Computed properties of Li3PuO4 (I4/mmm)

This crystal was modelled from Li3UO4 (I4/mmm) by replacing U by Pu.

VASP relaxed the cell in PBEsol, with PBE PAW potentials (Li_sv, O, Pu), a 520 eV cutoff, Gaussian smearing of 0.1 eV. A copy was also relaxed with the machine-learned potential SevenNet-0.

Computing times, on virtual CPUs of a shared Intel Xeon server
Method | k-points | One run
PBEsol (VASP) | 11×11×11 | 4.5 min on 2 CPUs
r2SCAN+SOC (VASP) | 11×11×11 | 9 min on 16 CPUs
r2SCAN (VASP) | 11×11×11 | 3.8 min on 8 CPUs
TM (VASP) | 11×11×11 | 5.6 min on 4 CPUs
HSE06 (VASP) | 6×6×6 | 75 min on 16 CPUs
SevenNet-0 | n/a | under 1 s on 1 CPU
One run is the wall time to compute the 8-atom cell from scratch, at fixed geometry with those k-points, plus any analysis of its bands, orbitals and charges, which differs between methods.

PBEsol often misses the gap of magnetic compounds like this one. In compounds of U, Np and Pu the orbital moment opposes the spin and is usually the larger, so a spin moment doesn't compare with a measured moment. A false metallic state tends to favour parallel spins. Real UO2, for one, is an antiferromagnet, and NpO2 and PuO2 have no ordered moment. Spin-orbit coupling is strong in a 5f shell, and a method leaves it out unless its name or settings say otherwise. Energies that count from Pu use its fcc form with parallel spins, and not the stable α phase. PBEsol: Without a Hubbard U, the 5f levels lie too near the Fermi level, and PBEsol's volumes for magnetic 5f compounds are typically 4 to 5% below the measured ones. Bulk Li3PuO4 was computed with parallel spins. At its relaxed geometry under PBEsol, the lower of two antiparallel starts ends within 15 meV per magnetic atom, so the true order is left open.

Tetragonal, I4/mmm (No. 139), with a = 4.391 Å, c = 8.333 Å
Li 2a (0, 0, 0), 4d (0, 1/2, 1/4)
O 4c (0, 1/2, 0), 4e (0, 0, 0.263)
Pu 2b (0, 0, 1/2)

At 0 K, SevenNet-0 finds no imaginary vibration in a supercell of 64 atoms.

Method | Formation energy (eV/atom) | Spin moment per atom (μB) | Volume per atom (Å³) | Bulk modulus (GPa)
PBEsol | −2.547 | 0.37 | 10.04 | n/a
SevenNet-0 | −2.512 | n/a | 10.34 | 100